Relaxed structures: HfSiC2

A uniaxial stress strained HfSiC2 along [0001]. Positive strain is tensile. Indices refer to the conventional cell of the ordered crystal (P3m1). The atoms and the rest of the lattice relaxed, so that the only stress is the imposed one.

HfSiC2 (P3m1), relaxed in OFR2 (VASP):
{"group": "P3m1", "cell": {"a": 3.363, "c": 5.346}, "sites": [["C", "1b", "1/3", "2/3", 0.851], ["C", "1c", "2/3", "1/3", 0.4058], ["Hf", "1c", "2/3", "1/3", 0.9895], ["Si", "1b", "1/3", "2/3", 0.5037]]}

HfSiC2 (P3m1), -1% uniaxial strain along [0001], relaxed in r2SCAN (VASP):
{"group": "P3m1", "cell": {"a": 3.376, "c": 5.285}, "sites": [["C", "1b", "1/3", "2/3", 0.8523], ["C", "1c", "2/3", "1/3", 0.4072], ["Hf", "1c", "2/3", "1/3", 0.9865], ["Si", "1b", "1/3", "2/3", 0.5039]]}

HfSiC2 (P3m1), -1% uniaxial strain along [0001], relaxed in PBEsol (Quantum ESPRESSO):
{"group": "P3m1", "cell": {"a": 3.376, "c": 5.267}, "sites": [["C", "1b", "1/3", "2/3", 0.8521], ["C", "1c", "2/3", "1/3", 0.4094], ["Hf", "1c", "2/3", "1/3", 0.9865], ["Si", "1b", "1/3", "2/3", 0.502]]}

HfSiC2 (P3m1), -1% uniaxial strain along [0001], relaxed in OFR2 (VASP):
{"group": "P3m1", "cell": {"a": 3.374, "c": 5.292}, "sites": [["C", "1b", "1/3", "2/3", 0.8526], ["C", "1c", "2/3", "1/3", 0.4068], ["Hf", "1c", "2/3", "1/3", 0.9875], ["Si", "1b", "1/3", "2/3", 0.503]]}

HfSiC2 (P3m1), -0.5% uniaxial strain along [0001], relaxed in r2SCAN (VASP):
{"group": "P3m1", "cell": {"a": 3.37, "c": 5.312}, "sites": [["C", "1b", "1/3", "2/3", 0.8515], ["C", "1c", "2/3", "1/3", 0.4068], ["Hf", "1c", "2/3", "1/3", 0.9875], ["Si", "1b", "1/3", "2/3", 0.5043]]}

HfSiC2 (P3m1), -0.5% uniaxial strain along [0001], relaxed in PBEsol (Quantum ESPRESSO):
{"group": "P3m1", "cell": {"a": 3.37, "c": 5.293}, "sites": [["C", "1b", "1/3", "2/3", 0.8512], ["C", "1c", "2/3", "1/3", 0.4089], ["Hf", "1c", "2/3", "1/3", 0.9875], ["Si", "1b", "1/3", "2/3", 0.5024]]}

HfSiC2 (P3m1), -0.5% uniaxial strain along [0001], relaxed in OFR2 (VASP):
{"group": "P3m1", "cell": {"a": 3.368, "c": 5.319}, "sites": [["C", "1b", "1/3", "2/3", 0.8518], ["C", "1c", "2/3", "1/3", 0.4063], ["Hf", "1c", "2/3", "1/3", 0.9885], ["Si", "1b", "1/3", "2/3", 0.5034]]}

HfSiC2 (P3m1), +0.5% uniaxial strain along [0001], relaxed in r2SCAN (VASP):
{"group": "P3m1", "cell": {"a": 3.36, "c": 5.365}, "sites": [["C", "1b", "1/3", "2/3", 0.85], ["C", "1c", "2/3", "1/3", 0.4059], ["Hf", "1c", "2/3", "1/3", 0.9893], ["Si", "1b", "1/3", "2/3", 0.5048]]}

HfSiC2 (P3m1), +0.5% uniaxial strain along [0001], relaxed in PBEsol (Quantum ESPRESSO):
{"group": "P3m1", "cell": {"a": 3.359, "c": 5.346}, "sites": [["C", "1b", "1/3", "2/3", 0.8495], ["C", "1c", "2/3", "1/3", 0.4079], ["Hf", "1c", "2/3", "1/3", 0.9895], ["Si", "1b", "1/3", "2/3", 0.5031]]}

HfSiC2 (P3m1), +0.5% uniaxial strain along [0001], relaxed in OFR2 (VASP):
{"group": "P3m1", "cell": {"a": 3.357, "c": 5.372}, "sites": [["C", "1b", "1/3", "2/3", 0.8502], ["C", "1c", "2/3", "1/3", 0.4054], ["Hf", "1c", "2/3", "1/3", 0.9904], ["Si", "1b", "1/3", "2/3", 0.504]]}

HfSiC2 (P3m1), +1% uniaxial strain along [0001], relaxed in r2SCAN (VASP):
{"group": "P3m1", "cell": {"a": 3.354, "c": 5.392}, "sites": [["C", "1b", "1/3", "2/3", 0.8492], ["C", "1c", "2/3", "1/3", 0.4055], ["Hf", "1c", "2/3", "1/3", 0.9901], ["Si", "1b", "1/3", "2/3", 0.5051]]}

HfSiC2 (P3m1), +1% uniaxial strain along [0001], relaxed in PBEsol (Quantum ESPRESSO):
{"group": "P3m1", "cell": {"a": 3.353, "c": 5.373}, "sites": [["C", "1b", "1/3", "2/3", 0.8487], ["C", "1c", "2/3", "1/3", 0.4074], ["Hf", "1c", "2/3", "1/3", 0.9904], ["Si", "1b", "1/3", "2/3", 0.5034]]}

HfSiC2 (P3m1), +1% uniaxial strain along [0001], relaxed in OFR2 (VASP):
{"group": "P3m1", "cell": {"a": 3.352, "c": 5.399}, "sites": [["C", "1b", "1/3", "2/3", 0.8495], ["C", "1c", "2/3", "1/3", 0.405], ["Hf", "1c", "2/3", "1/3", 0.9912], ["Si", "1b", "1/3", "2/3", 0.5043]]}

HfSiC2 (P3m1), +1% uniaxial strain along [0001], other dimensions held, relaxed in r2SCAN (VASP):
{"group": "P3m1", "cell": {"a": 3.365, "c": 5.392}, "sites": [["C", "1b", "1/3", "2/3", 0.8497], ["C", "1c", "2/3", "1/3", 0.4055], ["Hf", "1c", "2/3", "1/3", 0.9895], ["Si", "1b", "1/3", "2/3", 0.5053]]}

HfSiC2 (P3m1), +1% uniaxial strain along [0001], other dimensions held, relaxed in PBEsol (Quantum ESPRESSO):
{"group": "P3m1", "cell": {"a": 3.365, "c": 5.373}, "sites": [["C", "1b", "1/3", "2/3", 0.8493], ["C", "1c", "2/3", "1/3", 0.4074], ["Hf", "1c", "2/3", "1/3", 0.9897], ["Si", "1b", "1/3", "2/3", 0.5036]]}

HfSiC2 (P3m1), +1% uniaxial strain along [0001], other dimensions held, relaxed in OFR2 (VASP):
{"group": "P3m1", "cell": {"a": 3.363, "c": 5.399}, "sites": [["C", "1b", "1/3", "2/3", 0.8501], ["C", "1c", "2/3", "1/3", 0.4049], ["Hf", "1c", "2/3", "1/3", 0.9906], ["Si", "1b", "1/3", "2/3", 0.5044]]}
